Relaxed structures: KBiSTe

One point defect at a time was put into KBiSTe: Bi-on-S antisite; Te vacancy. The perfect cell has 28 atoms. Its lattice was held, and the atoms relaxed.

KBiSTe (R3m), relaxed in LDA (CP2K):
{"group": "R3m", "cell": {"a": 4.265, "c": 22.911}, "sites": [["Bi", "3a", 0, 0, 0.52], ["K", "3a", 0, 0, 0.9999], ["S", "3a", 0, 0, 0.2517], ["Te", "3a", 0, 0, 0.7732]]}

A neutral Bi-on-S antisite in KBiSTe (R3m), 28-atom cell, spin-polarized, relaxed in r2SCAN (our DFT code):
{"group": "R3", "cell": {"a": 11.481, "c": 23.525}, "sites": [["Bi", "3a", 0, 0, 0.1673], ["Bi", "3a", 0, 0, 0.9101], ["Bi", "9b", 0.0486, 0.2388, 0.5777], ["Bi", "9b", 0.1389, 0.7192, 0.9083], ["K", "3a", 0, 0, 0.4299], ["K", "9b", 0.06, 0.2716, 0.0905], ["K", "9b", 0.1399, 0.7089, 0.4288], ["S", "9b", 0.043, 0.2338, 0.8459], ["S", "9b", 0.1393, 0.7089, 0.18], ["Te", "3a", 0, 0, 0.6552], ["Te", "9b", 0.054, 0.2359, 0.3193], ["Te", "9b", 0.1554, 0.7248, 0.6576]]}

A neutral Bi-on-S antisite in KBiSTe (R3m), 28-atom cell, spin-polarized, relaxed in PBEsol (our DFT code):
{"group": "R3", "cell": {"a": 11.345, "c": 23.361}, "sites": [["Bi", "3a", 0, 0, 0.1955], ["Bi", "3a", 0, 0, 0.4523], ["Bi", "9b", 0.0476, 0.2381, 0.8631], ["Bi", "9b", 0.1388, 0.7201, 0.1939], ["K", "3a", 0, 0, 0.7158], ["K", "9b", 0.0596, 0.2721, 0.3761], ["K", "9b", 0.1388, 0.7083, 0.7146], ["S", "9b", 0.0422, 0.2334, 0.1314], ["S", "9b", 0.1407, 0.7098, 0.4657], ["Te", "3a", 0, 0, 0.9416], ["Te", "9b", 0.0541, 0.235, 0.6052], ["Te", "9b", 0.155, 0.7239, 0.9436]]}

A neutral Bi-on-S antisite in KBiSTe (R3m), 28-atom cell, spin-polarized, relaxed in r2SCAN+D4 (our DFT code):
{"group": "R3", "cell": {"a": 11.432, "c": 23.387}, "sites": [["Bi", "3a", 0, 0, 0.1959], ["Bi", "3a", 0, 0, 0.452], ["Bi", "9b", 0.0487, 0.2388, 0.8635], ["Bi", "9b", 0.1391, 0.7194, 0.1938], ["K", "3a", 0, 0, 0.7154], ["K", "9b", 0.06, 0.2722, 0.3762], ["K", "9b", 0.1398, 0.7089, 0.7143], ["S", "9b", 0.0426, 0.2335, 0.1312], ["S", "9b", 0.1397, 0.709, 0.4654], ["Te", "3a", 0, 0, 0.9416], ["Te", "9b", 0.0542, 0.2356, 0.6054], ["Te", "9b", 0.155, 0.7241, 0.944]]}

A neutral Bi-on-S antisite in KBiSTe (R3m), 28-atom cell, spin-polarized, relaxed in LDA (CP2K):
{"group": "R3", "cell": {"a": 11.284, "c": 22.911}, "sites": [["Bi", "3a", 0, 0, 0.0896], ["Bi", "3a", 0, 0, 0.8356], ["Bi", "9b", 0.0532, 0.8067, 0.7592], ["Bi", "9b", 0.1433, 0.4282, 0.0888], ["K", "3a", 0, 0, 0.5697], ["K", "9b", 0.0424, 0.8058, 0.2375], ["K", "9b", 0.1197, 0.394, 0.5759], ["S", "9b", 0.0435, 0.8079, 0.4881], ["S", "9b", 0.1422, 0.4335, 0.8225], ["Te", "3a", 0, 0, 0.3426], ["Te", "9b", 0.0558, 0.8205, 0.0071], ["Te", "9b", 0.1528, 0.4318, 0.3462]]}

A neutral Te vacancy in KBiSTe (R3m), 28-atom cell, relaxed in r2SCAN (our DFT code):
27
Lattice="2.1697 -6.2635 7.8417 4.3395 5.0108 7.8417 -6.5092 1.2527 7.8417" pbc="T T T"
K 0.042 0.011 0.179
S -0.01 -0.068 5.864
K -0.029 -2.563 7.816
K -2.149 1.216 7.846
K 2.148 1.187 7.876
Te -2.223 -1.253 10.318
Te -0.036 -5.048 10.357
Te 2.241 -1.291 10.441
Te -0.07 2.639 10.356
Te 4.339 2.381 10.456
Te -4.288 2.535 10.464
Bi 2.101 -3.893 12.074
Bi 4.634 -0.377 12.144
Bi -4.287 -0.033 12.241
Bi -0.11 0.217 12.245
Bi 2.205 3.64 12.225
Bi -2.248 4.269 12.216
Bi -2.143 -3.643 12.401
S -0.172 -2.546 13.73
S -4.253 -2.545 13.78
S -2.161 1.119 13.772
S 1.911 1.348 13.787
S -0.068 5.161 13.751
S 4.421 -2.5 13.856
K 2.15 -1.23 15.542
K -0.159 2.67 15.647
K -2.198 -1.283 15.78

A neutral Te vacancy in KBiSTe (R3m), 28-atom cell, relaxed in PBEsol (our DFT code):
27
Lattice="2.1439 -6.189 7.7869 4.2879 4.9512 7.7869 -6.4318 1.2378 7.7869" pbc="T T T"
K 0.019 -0.014 0.153
S -0.006 -0.037 5.833
K -0.027 -2.52 7.776
K -2.128 1.22 7.8
K 2.124 1.194 7.83
Te -0.042 -4.986 10.306
Te -2.189 -1.247 10.263
Te -0.078 2.607 10.303
Te 2.198 -1.251 10.352
Te 4.299 2.355 10.376
Te -4.246 2.523 10.371
Bi 2.087 -3.787 12.061
Bi 4.581 -0.307 12.08
Bi -0.068 0.149 12.149
Bi -2.21 4.133 12.136
Bi -4.247 0.004 12.16
Bi 2.166 3.622 12.162
Bi -2.167 -3.662 12.263
S -0.161 -2.504 13.598
S -2.141 1.193 13.643
S -4.244 -2.514 13.685
S 4.296 -2.495 13.737
S 1.973 1.273 13.668
S -0.026 5.046 13.669
K 2.119 -1.219 15.482
K -0.101 2.582 15.542
K -2.193 -1.238 15.62

A neutral Te vacancy in KBiSTe (R3m), 28-atom cell, relaxed in r2SCAN+D4 (our DFT code):
27
Lattice="2.1605 -6.2367 7.7958 4.3209 4.9894 7.7958 -6.4814 1.2473 7.7958" pbc="T T T"
K 0.036 0.004 0.173
S -0.01 -0.06 5.839
K -0.025 -2.549 7.775
K -2.14 1.213 7.806
K 2.139 1.189 7.831
Te -2.211 -1.255 10.249
Te -0.04 -5.025 10.288
Te -0.072 2.628 10.286
Te 2.225 -1.278 10.362
Te 4.321 2.375 10.381
Te -4.271 2.526 10.386
Bi 2.094 -3.863 12.014
Bi 4.614 -0.359 12.071
Bi -2.24 4.24 12.137
Bi -4.269 -0.027 12.172
Bi -0.101 0.204 12.169
Bi 2.191 3.631 12.159
Bi -2.141 -3.641 12.319
S -0.166 -2.535 13.649
S -4.242 -2.533 13.71
S -2.153 1.127 13.694
S 1.921 1.329 13.709
S -0.058 5.124 13.682
S 4.383 -2.492 13.774
K 2.132 -1.222 15.474
K -0.149 2.639 15.567
K -2.18 -1.268 15.691

A neutral Te vacancy in KBiSTe (R3m), 28-atom cell, relaxed in LDA (CP2K):
27
Lattice="2.1325 -6.1561 7.6371 4.2651 4.9249 7.6371 -6.3976 1.2312 7.6371" pbc="T T T"
K 0.007 -0.014 0.14
S -0.008 -0.025 5.76
K -0.022 -2.501 7.625
K -2.123 1.217 7.65
K 2.117 1.2 7.667
Te -2.172 -1.247 10.049
Te -0.053 -4.956 10.085
Te 2.18 -1.239 10.114
Te 4.281 2.359 10.142
Te -4.236 2.515 10.133
Te -0.065 2.576 10.078
Bi 2.069 -3.751 11.842
Bi 4.539 -0.268 11.859
Bi -4.229 0.021 11.917
Bi -0.048 0.118 11.905
Bi 2.154 3.614 11.926
Bi -2.188 4.062 11.913
Bi -2.199 -3.675 12.014
S -0.162 -2.497 13.362
S -2.123 1.239 13.391
S 2.016 1.24 13.419
S -4.231 -2.494 13.465
S 4.263 -2.481 13.499
S -0.024 4.999 13.452
K 2.093 -1.226 15.19
K -0.068 2.54 15.248
K -2.171 -1.208 15.302
